Relaxed structures: SnSi15

One point defect at a time was put into SnSi15: Si vacancy (site 5 of 15); Si vacancy (site 9 of 15); Si interstitial. The perfect cell has 64 atoms. Its lattice was held, and the atoms relaxed.

SnSi15 (P3m1), relaxed in r2SCAN:
{"group": "P3m1", "cell": {"a": 3.878, "c": 25.73}, "sites": [["Si", "1b", "1/3", "2/3", 0.1502], ["Si", "1b", "1/3", "2/3", 0.2414], ["Si", "1b", "1/3", "2/3", 0.3944], ["Si", "1b", "1/3", "2/3", 0.4866], ["Si", "1b", "1/3", "2/3", 0.6397], ["Si", "1b", "1/3", "2/3", 0.7319], ["Si", "1b", "1/3", "2/3", 0.8849], ["Si", "1b", "1/3", "2/3", 0.9772], ["Si", "1c", "2/3", "1/3", 0.0072], ["Si", "1c", "2/3", "1/3", 0.2717], ["Si", "1c", "2/3", "1/3", 0.3639], ["Si", "1c", "2/3", "1/3", 0.517], ["Si", "1c", "2/3", "1/3", 0.6093], ["Si", "1c", "2/3", "1/3", 0.7623], ["Si", "1c", "2/3", "1/3", 0.8545], ["Sn", "1c", "2/3", "1/3", 0.1079]]}

SnSi15 (P3m1), relaxed in PBEsol:
{"group": "P3m1", "cell": {"a": 3.868, "c": 25.646}, "sites": [["Si", "1b", "1/3", "2/3", 0.1456], ["Si", "1b", "1/3", "2/3", 0.2379], ["Si", "1b", "1/3", "2/3", 0.3906], ["Si", "1b", "1/3", "2/3", 0.4829], ["Si", "1b", "1/3", "2/3", 0.6357], ["Si", "1b", "1/3", "2/3", 0.728], ["Si", "1b", "1/3", "2/3", 0.9934], ["Si", "1c", "2/3", "1/3", 0.0231], ["Si", "1c", "2/3", "1/3", 0.1155], ["Si", "1c", "2/3", "1/3", 0.2681], ["Si", "1c", "2/3", "1/3", 0.3604], ["Si", "1c", "2/3", "1/3", 0.5131], ["Si", "1c", "2/3", "1/3", 0.6054], ["Si", "1c", "2/3", "1/3", 0.7581], ["Si", "1c", "2/3", "1/3", 0.8494], ["Sn", "1b", "1/3", "2/3", 0.8927]]}

A neutral Si vacancy (site 5 of 15) in SnSi15 (P3m1), 64-atom cell, relaxed in r2SCAN (doubtful: the cell, or its vacuum, may be too small for this result):
63
Lattice="7.7551 0 0 -3.8776 6.7162 0 0 0 25.7301" pbc="T T T"
Si -0.028 2.218 0.203
Si 3.845 2.221 0.171
Si -1.972 5.584 0.203
Si 1.925 5.589 0.182
Sn -0.104 2.179 2.813
Sn 3.735 2.157 2.762
Sn -2.043 5.537 2.813
Sn 1.915 5.584 2.777
Si -0.04 4.455 3.805
Si 1.819 1.051 3.944
Si 5.671 1.094 3.907
Si 3.782 4.366 3.907
Si -0.08 4.432 6.133
Si 1.769 1.022 6.318
Si 5.606 1.081 6.27
Si 3.739 4.316 6.27
Si -0.186 2.215 6.938
Si -2.052 5.448 6.938
Si 1.849 5.546 6.977
Si 3.646 2.106 7.264
Si -0.712 2.668 9.15
Si -1.923 4.766 9.15
Si 1.987 5.625 9.334
Si 3.494 2.018 9.814
Si 5.663 1.111 10.213
Si 3.793 4.35 10.213
Si 0.128 4.552 10.232
Si 2.265 1.308 12.169
Si 6.008 1.195 12.533
Si 4.038 4.606 12.533
Si 0.142 4.56 12.555
Si 0.265 2.285 13.158
Si -1.767 5.803 13.158
Si 4.083 2.358 13.294
Si 2.086 5.682 13.317
Si 0.158 2.29 15.573
Si -1.816 5.708 15.573
Si 4.004 2.312 15.658
Si 2.053 5.663 15.673
Si 2.065 1.193 16.435
Si 5.955 1.195 16.411
Si 0.097 4.534 16.385
Si 4.012 4.56 16.411
Si 2.017 1.165 18.809
Si 5.903 1.168 18.794
Si 0.068 4.517 18.777
Si 3.962 4.529 18.794
Si 0.074 2.285 19.591
Si 3.955 2.284 19.582
Si -1.863 5.638 19.591
Si 2.006 5.636 19.572
Si 0.026 2.26 21.97
Si 3.905 2.255 21.963
Si -1.908 5.61 21.97
Si 1.962 5.611 21.959
Si 1.958 1.131 22.753
Si 5.838 1.131 22.75
Si 0.023 4.491 22.771
Si 3.898 4.491 22.75
Si 1.91 1.104 25.136
Si 5.797 1.109 25.132
Si 3.859 4.467 25.132
Si -0.02 4.466 25.162

A neutral Si vacancy (site 5 of 15) in SnSi15 (P3m1), 64-atom cell, relaxed in PBEsol (doubtful: the cell, or its vacuum, may be too small for this result):
63
Lattice="7.7364 0 0 -3.8682 6.6999 0 0 0 25.6459" pbc="T T T"
Si 3.838 2.217 0.146
Si -0.026 2.212 0.194
Si -1.966 5.573 0.194
Si 1.921 5.576 0.169
Sn 3.709 2.142 2.724
Sn -0.108 2.181 2.797
Sn -2.034 5.517 2.797
Sn 1.941 5.588 2.758
Si -0.015 4.459 3.802
Si 5.646 1.108 3.913
Si 3.782 4.337 3.913
Si 1.807 1.044 3.95
Si -0.079 4.421 6.127
Si 1.783 1.03 6.317
Si 5.586 1.084 6.27
Si 3.731 4.296 6.27
Si -0.181 2.206 6.92
Si -2.049 5.441 6.92
Si 1.845 5.532 6.956
Si 3.65 2.108 7.291
Si -0.718 2.655 9.129
Si -1.929 4.752 9.129
Si 1.984 5.612 9.307
Si 3.443 1.989 9.817
Si 5.626 1.106 10.186
Si 3.77 4.321 10.186
Si 0.129 4.541 10.211
Si 2.268 1.31 12.104
Si 5.999 1.192 12.499
Si 0.141 4.548 12.53
Si 4.031 4.6 12.499
Si 0.278 2.272 13.107
Si -1.762 5.805 13.107
Si 4.077 2.354 13.249
Si 2.082 5.669 13.278
Si 0.159 2.281 15.514
Si -1.814 5.698 15.514
Si 3.99 2.304 15.608
Si 2.047 5.649 15.628
Si 5.941 1.194 16.35
Si 0.091 4.52 16.319
Si 4.004 4.549 16.35
Si 2.058 1.188 16.385
Si 5.889 1.166 18.728
Si 0.065 4.505 18.706
Si 3.954 4.518 18.728
Si 2.011 1.162 18.752
Si 0.073 2.281 19.522
Si 3.948 2.28 19.511
Si -1.857 5.624 19.522
Si 2 5.622 19.495
Si 3.894 2.249 21.887
Si 0.025 2.256 21.894
Si -1.902 5.595 21.894
Si 1.957 5.597 21.878
Si 1.952 1.127 22.668
Si 5.825 1.129 22.664
Si 0.024 4.481 22.691
Si 3.889 4.481 22.664
Si 1.905 1.1 25.043
Si 5.788 1.106 25.039
Si 3.851 4.46 25.039
Si -0.021 4.455 25.075

A neutral Si vacancy (site 9 of 15) in SnSi15 (P3m1), 64-atom cell, relaxed in r2SCAN (doubtful: the cells may differ in a second way, such as a distortion that only some of them made, so their differences needn't come from the stated change):
{"group": "P3m1", "cell": {"a": 7.755, "c": 25.73}, "sites": [["Si", "1a", 0, 0, 0.1502], ["Si", "1a", 0, 0, 0.2414], ["Si", "1a", 0, 0, 0.3962], ["Si", "1a", 0, 0, 0.4893], ["Si", "1a", 0, 0, 0.7208], ["Si", "1a", 0, 0, 0.8846], ["Si", "1a", 0, 0, 0.9769], ["Si", "1b", "1/3", "2/3", 0.0066], ["Si", "1b", "1/3", "2/3", 0.2715], ["Si", "1b", "1/3", "2/3", 0.3635], ["Si", "1b", "1/3", "2/3", 0.517], ["Si", "1b", "1/3", "2/3", 0.6088], ["Si", "1b", "1/3", "2/3", 0.763], ["Si", "1b", "1/3", "2/3", 0.8549], ["Si", "3d", 0.0004, 0.5002, 0.4866], ["Si", "3d", 0.0009, 0.5005, 0.3944], ["Si", "3d", 0.0058, 0.5029, 0.6427], ["Si", "3d", 0.3223, 0.1611, 0.7606], ["Si", "3d", 0.3317, 0.1659, 0.8533], ["Si", "3d", 0.3325, 0.1662, 0.3645], ["Si", "3d", 0.3329, 0.1664, 0.2721], ["Si", "3d", 0.3335, 0.1668, 0.0067], ["Si", "3d", 0.3372, 0.1686, 0.5184], ["Si", "3d", 0.3605, 0.1803, 0.6095], ["Si", "3d", 0.5001, 0.0001, 0.1503], ["Si", "3d", 0.5001, 0.0002, 0.9766], ["Si", "3d", 0.5002, 0.0004, 0.2415], ["Si", "3d", 0.5006, 0.0012, 0.8841], ["Si", "3d", 0.5008, 0.0016, 0.7341], ["Sn", "1b", "1/3", "2/3", 0.1075], ["Sn", "3d", 0.3335, 0.1668, 0.1075]]}

A neutral Si vacancy (site 9 of 15) in SnSi15 (P3m1), 64-atom cell, relaxed in PBEsol (doubtful: the cells may differ in a second way, such as a distortion that only some of them made, so their differences needn't come from the stated change):
{"group": "P3m1", "cell": {"a": 7.736, "c": 25.646}, "sites": [["Si", "1b", "1/3", "2/3", 0.1507], ["Si", "1b", "1/3", "2/3", 0.2421], ["Si", "1b", "1/3", "2/3", 0.3964], ["Si", "1b", "1/3", "2/3", 0.4892], ["Si", "1b", "1/3", "2/3", 0.7167], ["Si", "1b", "1/3", "2/3", 0.8838], ["Si", "1b", "1/3", "2/3", 0.9761], ["Si", "1c", "2/3", "1/3", 0.0053], ["Si", "1c", "2/3", "1/3", 0.2725], ["Si", "1c", "2/3", "1/3", 0.365], ["Si", "1c", "2/3", "1/3", 0.5179], ["Si", "1c", "2/3", "1/3", 0.6098], ["Si", "1c", "2/3", "1/3", 0.7621], ["Si", "1c", "2/3", "1/3", 0.8541], ["Si", "3d", 0.1661, 0.3321, 0.5202], ["Si", "3d", 0.1661, 0.3322, 0.6123], ["Si", "3d", 0.1664, 0.3329, 0.0058], ["Si", "3d", 0.1668, 0.3335, 0.2728], ["Si", "3d", 0.1668, 0.3335, 0.3654], ["Si", "3d", 0.168, 0.3359, 0.8518], ["Si", "3d", 0.1727, 0.3454, 0.7589], ["Si", "3d", 0.3317, 0.1658, 0.8827], ["Si", "3d", 0.3322, 0.1661, 0.7331], ["Si", "3d", 0.3327, 0.1664, 0.4884], ["Si", "3d", 0.3329, 0.1664, 0.9753], ["Si", "3d", 0.3332, 0.1666, 0.2422], ["Si", "3d", 0.3337, 0.1668, 0.1508], ["Si", "3d", 0.3339, 0.167, 0.3959], ["Si", "3d", 0.336, 0.168, 0.6416], ["Sn", "1c", "2/3", "1/3", 0.1064], ["Sn", "3d", 0.1665, 0.333, 0.1067]]}
